Relaxed structures: In3Al4P4Sb3

In In3Al4P4Sb3, every Sb atom was replaced by As or Bi. Each began in the structure of In3Al4P4Sb3, and the atoms and the lattice relaxed within its symmetry.

In3Al4P4Sb3 (R3m), relaxed in HSE06 (our DFT code):
{"group": "R3m", "cell": {"a": 4.172, "c": 72.851}, "sites": [["Al", "3a", 0, 0, 0.1493], ["Al", "3a", 0, 0, 0.2884], ["Al", "3a", 0, 0, 0.8578], ["Al", "3a", 0, 0, 0.9969], ["In", "3a", 0, 0, 0.4294], ["In", "3a", 0, 0, 0.5685], ["In", "3a", 0, 0, 0.7077], ["P", "3a", 0, 0, 0.5336], ["P", "3a", 0, 0, 0.6727], ["P", "3a", 0, 0, 0.8252], ["P", "3a", 0, 0, 0.9643], ["Sb", "3a", 0, 0, 0.113], ["Sb", "3a", 0, 0, 0.2521], ["Sb", "3a", 0, 0, 0.3913]]}

In3Al4P4Sb3 (R3m), relaxed in HSE12 (our DFT code):
{"group": "R3m", "cell": {"a": 4.166, "c": 72.704}, "sites": [["Al", "3a", 0, 0, 0.0031], ["Al", "3a", 0, 0, 0.1422], ["Al", "3a", 0, 0, 0.7116], ["Al", "3a", 0, 0, 0.8507], ["In", "3a", 0, 0, 0.2923], ["In", "3a", 0, 0, 0.4315], ["In", "3a", 0, 0, 0.5706], ["P", "3a", 0, 0, 0.0357], ["P", "3a", 0, 0, 0.1748], ["P", "3a", 0, 0, 0.3273], ["P", "3a", 0, 0, 0.4664], ["Sb", "3a", 0, 0, 0.6087], ["Sb", "3a", 0, 0, 0.7479], ["Sb", "3a", 0, 0, 0.8871]]}

In3Al4P4Sb3 (R3m), relaxed in LDA (CP2K):
{"group": "R3m", "cell": {"a": 4.127, "c": 72.118}, "sites": [["Al", "3a", 0, 0, 0.0032], ["Al", "3a", 0, 0, 0.1421], ["Al", "3a", 0, 0, 0.7114], ["Al", "3a", 0, 0, 0.8503], ["In", "3a", 0, 0, 0.2927], ["In", "3a", 0, 0, 0.4316], ["In", "3a", 0, 0, 0.5707], ["P", "3a", 0, 0, 0.0358], ["P", "3a", 0, 0, 0.1748], ["P", "3a", 0, 0, 0.3276], ["P", "3a", 0, 0, 0.4666], ["Sb", "3a", 0, 0, 0.6087], ["Sb", "3a", 0, 0, 0.7478], ["Sb", "3a", 0, 0, 0.8868]]}

In3Al4P4As3 (R3m), relaxed in HSE12 (our DFT code):
{"group": "R3m", "cell": {"a": 4.045, "c": 69.849}, "sites": [["Al", "3a", 0, 0, 0.0024], ["Al", "3a", 0, 0, 0.1429], ["Al", "3a", 0, 0, 0.7132], ["Al", "3a", 0, 0, 0.8537], ["As", "3a", 0, 0, 0.6075], ["As", "3a", 0, 0, 0.7481], ["As", "3a", 0, 0, 0.8886], ["In", "3a", 0, 0, 0.289], ["In", "3a", 0, 0, 0.4296], ["In", "3a", 0, 0, 0.5701], ["P", "3a", 0, 0, 0.0363], ["P", "3a", 0, 0, 0.1769], ["P", "3a", 0, 0, 0.3256], ["P", "3a", 0, 0, 0.4661]]}

In3Al4P4Bi3 (R3m), unstable to distortion according to a learned potential, relaxed in r2SCAN (our DFT code):
{"group": "R3m", "cell": {"a": 3.819, "c": 92.187}, "sites": [["Al", "3a", 0, 0, 0.1523], ["Al", "3a", 0, 0, 0.2941], ["Al", "3a", 0, 0, 0.8536], ["Al", "3a", 0, 0, 0.9954], ["Bi", "3a", 0, 0, 0.1217], ["Bi", "3a", 0, 0, 0.2638], ["Bi", "3a", 0, 0, 0.3858], ["In", "3a", 0, 0, 0.4296], ["In", "3a", 0, 0, 0.558], ["In", "3a", 0, 0, 0.6984], ["P", "3a", 0, 0, 0.5287], ["P", "3a", 0, 0, 0.6712], ["P", "3a", 0, 0, 0.8275], ["P", "3a", 0, 0, 0.97]]}

In3Al4P4Bi3 (R3m), unstable to distortion according to a learned potential, relaxed in PBEsol (our DFT code):
{"group": "R3m", "cell": {"a": 3.77, "c": 89.638}, "sites": [["Al", "3a", 0, 0, 0.0054], ["Al", "3a", 0, 0, 0.1448], ["Al", "3a", 0, 0, 0.708], ["Al", "3a", 0, 0, 0.8473], ["Bi", "3a", 0, 0, 0.6118], ["Bi", "3a", 0, 0, 0.7392], ["Bi", "3a", 0, 0, 0.8789], ["In", "3a", 0, 0, 0.3011], ["In", "3a", 0, 0, 0.439], ["In", "3a", 0, 0, 0.5728], ["P", "3a", 0, 0, 0.0315], ["P", "3a", 0, 0, 0.1716], ["P", "3a", 0, 0, 0.3292], ["P", "3a", 0, 0, 0.4692]]}

In3Al4P4Bi3 (R3m), unstable to distortion according to a learned potential, relaxed in HSE06 (our DFT code):
{"group": "R3m", "cell": {"a": 3.808, "c": 92.153}, "sites": [["Al", "3a", 0, 0, 0.005], ["Al", "3a", 0, 0, 0.146], ["Al", "3a", 0, 0, 0.7064], ["Al", "3a", 0, 0, 0.8473], ["Bi", "3a", 0, 0, 0.6144], ["Bi", "3a", 0, 0, 0.7366], ["Bi", "3a", 0, 0, 0.878], ["In", "3a", 0, 0, 0.302], ["In", "3a", 0, 0, 0.4415], ["In", "3a", 0, 0, 0.5704], ["P", "3a", 0, 0, 0.0303], ["P", "3a", 0, 0, 0.1722], ["P", "3a", 0, 0, 0.3291], ["P", "3a", 0, 0, 0.4708]]}

In3Al4P4Bi3 (R3m), unstable to distortion according to a learned potential, relaxed in HSE12 (our DFT code):
{"group": "R3m", "cell": {"a": 3.804, "c": 92.198}, "sites": [["Al", "3a", 0, 0, 0.1526], ["Al", "3a", 0, 0, 0.2938], ["Al", "3a", 0, 0, 0.8539], ["Al", "3a", 0, 0, 0.9951], ["Bi", "3a", 0, 0, 0.1221], ["Bi", "3a", 0, 0, 0.2636], ["Bi", "3a", 0, 0, 0.3854], ["In", "3a", 0, 0, 0.4298], ["In", "3a", 0, 0, 0.5583], ["In", "3a", 0, 0, 0.698], ["P", "3a", 0, 0, 0.5291], ["P", "3a", 0, 0, 0.6709], ["P", "3a", 0, 0, 0.8278], ["P", "3a", 0, 0, 0.9698]]}

In3Al4P4Bi3 (R3m), unstable to distortion according to a learned potential, relaxed in LDA (CP2K):
{"group": "R3m", "cell": {"a": 3.748, "c": 88.706}, "sites": [["Al", "3a", 0, 0, 0.1526], ["Al", "3a", 0, 0, 0.2921], ["Al", "3a", 0, 0, 0.8551], ["Al", "3a", 0, 0, 0.9947], ["Bi", "3a", 0, 0, 0.1211], ["Bi", "3a", 0, 0, 0.2609], ["Bi", "3a", 0, 0, 0.3881], ["In", "3a", 0, 0, 0.4272], ["In", "3a", 0, 0, 0.561], ["In", "3a", 0, 0, 0.699], ["P", "3a", 0, 0, 0.5307], ["P", "3a", 0, 0, 0.6708], ["P", "3a", 0, 0, 0.8283], ["P", "3a", 0, 0, 0.9685]]}

In3Al4P4As3 (R3m), held on the lattice of In3Al4P4Sb3, relaxed in r2SCAN (our DFT code):
{"group": "R3m", "cell": {"a": 4.175, "c": 72.975}, "sites": [["Al", "3a", 0, 0, 0.146], ["Al", "3a", 0, 0, 0.2866], ["Al", "3a", 0, 0, 0.8569], ["Al", "3a", 0, 0, 0.9975], ["As", "3a", 0, 0, 0.1113], ["As", "3a", 0, 0, 0.2518], ["As", "3a", 0, 0, 0.3925], ["In", "3a", 0, 0, 0.43], ["In", "3a", 0, 0, 0.5705], ["In", "3a", 0, 0, 0.7112], ["P", "3a", 0, 0, 0.5341], ["P", "3a", 0, 0, 0.6746], ["P", "3a", 0, 0, 0.8233], ["P", "3a", 0, 0, 0.9638]]}

In3Al4P4As3 (R3m), held on the lattice of In3Al4P4Sb3, relaxed in PBEsol (our DFT code):
{"group": "R3m", "cell": {"a": 4.153, "c": 72.705}, "sites": [["Al", "3a", 0, 0, 0.0025], ["Al", "3a", 0, 0, 0.143], ["Al", "3a", 0, 0, 0.7134], ["Al", "3a", 0, 0, 0.8539], ["As", "3a", 0, 0, 0.6075], ["As", "3a", 0, 0, 0.7482], ["As", "3a", 0, 0, 0.8888], ["In", "3a", 0, 0, 0.289], ["In", "3a", 0, 0, 0.4296], ["In", "3a", 0, 0, 0.5701], ["P", "3a", 0, 0, 0.0362], ["P", "3a", 0, 0, 0.1767], ["P", "3a", 0, 0, 0.3254], ["P", "3a", 0, 0, 0.4659]]}

In3Al4P4As3 (R3m), held on the lattice of In3Al4P4Sb3, relaxed in HSE06 (our DFT code):
{"group": "R3m", "cell": {"a": 4.172, "c": 72.849}, "sites": [["Al", "3a", 0, 0, 0.1461], ["Al", "3a", 0, 0, 0.2866], ["Al", "3a", 0, 0, 0.8569], ["Al", "3a", 0, 0, 0.9975], ["As", "3a", 0, 0, 0.1112], ["As", "3a", 0, 0, 0.2518], ["As", "3a", 0, 0, 0.3925], ["In", "3a", 0, 0, 0.43], ["In", "3a", 0, 0, 0.5705], ["In", "3a", 0, 0, 0.7111], ["P", "3a", 0, 0, 0.5341], ["P", "3a", 0, 0, 0.6746], ["P", "3a", 0, 0, 0.8232], ["P", "3a", 0, 0, 0.9638]]}

In3Al4P4As3 (R3m), held on the lattice of In3Al4P4Sb3, relaxed in HSE12 (our DFT code):
{"group": "R3m", "cell": {"a": 4.166, "c": 72.702}, "sites": [["Al", "3a", 0, 0, 0.146], ["Al", "3a", 0, 0, 0.2866], ["Al", "3a", 0, 0, 0.8569], ["Al", "3a", 0, 0, 0.9975], ["As", "3a", 0, 0, 0.1112], ["As", "3a", 0, 0, 0.2518], ["As", "3a", 0, 0, 0.3925], ["In", "3a", 0, 0, 0.4299], ["In", "3a", 0, 0, 0.5705], ["In", "3a", 0, 0, 0.7112], ["P", "3a", 0, 0, 0.5341], ["P", "3a", 0, 0, 0.6747], ["P", "3a", 0, 0, 0.8232], ["P", "3a", 0, 0, 0.9638]]}
